Relaxed structures: HfMoC

In HfMoC, one C atom in 9 (site 1 of 2) was replaced by B, N or Si. All runs used one cell of 27 atoms, in which the atoms and the lattice relaxed.

B substituting for C (site 1 of 2) in HfMoC (P31m), 1 in 9, relaxed in PBEsol (Quantum ESPRESSO):
{"group": "R3", "cell": {"a": 9.353, "c": 14.787}, "sites": [["B", "3a", 0, 0, 0.156], ["C", "3a", 0, 0, 0.4935], ["C", "3a", 0, 0, 0.8261], ["C", "9b", 0.0013, 0.6674, 0.4934], ["C", "9b", 0.0018, 0.3344, 0.3419], ["Hf", "9b", 0.2188, 0.7765, 0.9199], ["Hf", "9b", 0.2207, 0.7755, 0.2516], ["Hf", "9b", 0.2212, 0.1106, 0.9179], ["Mo", "9b", 0.1065, 0.558, 0.7486], ["Mo", "9b", 0.1079, 0.887, 0.7503], ["Mo", "9b", 0.1095, 0.8882, 0.4179]]}

N substituting for C (site 1 of 2) in HfMoC (P31m), 1 in 9, relaxed in PBEsol (Quantum ESPRESSO):
{"group": "R3", "cell": {"a": 9.298, "c": 14.783}, "sites": [["C", "3a", 0, 0, 0.4926], ["C", "3a", 0, 0, 0.8271], ["C", "9b", 0.0003, 0.333, 0.0082], ["C", "9b", 0.0004, 0.6678, 0.1599], ["Hf", "9b", 0.22, 0.7753, 0.5851], ["Hf", "9b", 0.2213, 0.1108, 0.251], ["Hf", "9b", 0.2217, 0.1109, 0.5843], ["Mo", "9b", 0.1066, 0.8859, 0.4158], ["Mo", "9b", 0.109, 0.8881, 0.7505], ["Mo", "9b", 0.1092, 0.8907, 0.084], ["N", "3a", 0, 0, 0.1637]]}

Si substituting for C (site 1 of 2) in HfMoC (P31m), 1 in 9, relaxed in PBEsol (Quantum ESPRESSO):
{"group": "R3", "cell": {"a": 9.548, "c": 14.58}, "sites": [["C", "3a", 0, 0, 0.5044], ["C", "3a", 0, 0, 0.8326], ["C", "9b", 0.0056, 0.3466, 0.0062], ["C", "9b", 0.0195, 0.6777, 0.5022], ["Hf", "9b", 0.2079, 0.763, 0.2606], ["Hf", "9b", 0.2147, 0.4463, 0.9033], ["Hf", "9b", 0.2168, 0.1044, 0.9281], ["Mo", "9b", 0.0471, 0.5412, 0.7442], ["Mo", "9b", 0.105, 0.2168, 0.4242], ["Mo", "9b", 0.108, 0.22, 0.7568], ["Si", "3a", 0, 0, 0.0863]]}
